Computed properties of CdZn5Se4S2 (P31m)

This crystal was derived from MgZn5Se4Te2 (P31m; itself made from ZnSe by substitution) by replacing Mg by Cd, then replacing Te by S.

How was it computed?
Structure relaxed by PBEsol in the program VASP. Also run on that structure: the hybrid HSE06 (VASP). Relaxed separately: the machine-learned potential SevenNet-l3i5.

Computing times, on virtual CPUs of a shared Intel Xeon server
Method | k-points | One run
PBEsol (VASP) | 5×5×4 | 2.7 min on 1 CPU
MGGAC (VASP) | 5×5×4 | 7 min on 2 CPUs
HSE06 (VASP) | 3×3×2 | 2.7 min on 16 CPUs
SOGGA11-X (VASP) | 3×3×2 | 3.5 min on 16 CPUs
SevenNet-l3i5 | n/a | 1 s on 1 CPU
One run is the wall time to compute the 12-atom cell from scratch, at fixed geometry with those k-points, plus any analysis of its bands, orbitals and charges, which differs between methods.

The formation energy's elemental references include the S8 molecule.

Where are the atoms?
{"space_group": "P31m (No. 157)", "abc_angstrom": [6.873, 6.873, 6.501], "angles": [90, 90, 120], "sites": [["Cd", "1a", 0, 0, 0.4954], ["Zn", "3c", 0, 0.3504, 0.9914], ["Zn", "2b", 0.3333, 0.6667, 0.5156], ["Se", "3c", 0, 0.3578, 0.3679], ["Se", "1a", 0, 0, 0.8991], ["S", "2b", 0.3333, 0.6667, 0.8732]]}

What is known of its stability?
At 0 K, PBEsol finds no imaginary vibration at the zone centre.

What does the calculation predict?
Property | Method and value
Band gap (eV) | PBEsol gives 1.15, HSE06 gives 2.38
Formation energy (eV/atom) | PBEsol gives −0.674, SevenNet-l3i5 gives −0.708
Volume per atom (Å³) | PBEsol gives 22.17, SevenNet-l3i5 gives 23.46
Bulk modulus (GPa) | PBEsol gives 66, SevenNet-l3i5 gives 59

In PBEsol the gap is direct; the valence edge is mainly Se p; the conduction edge is mainly Zn s, Se s and S s. SOGGA11-X typically makes a semiconductor's gap 1.6 eV too wide. The hybrid SOGGA11-X in the program VASP disagrees on the band gap, giving 4.14 eV.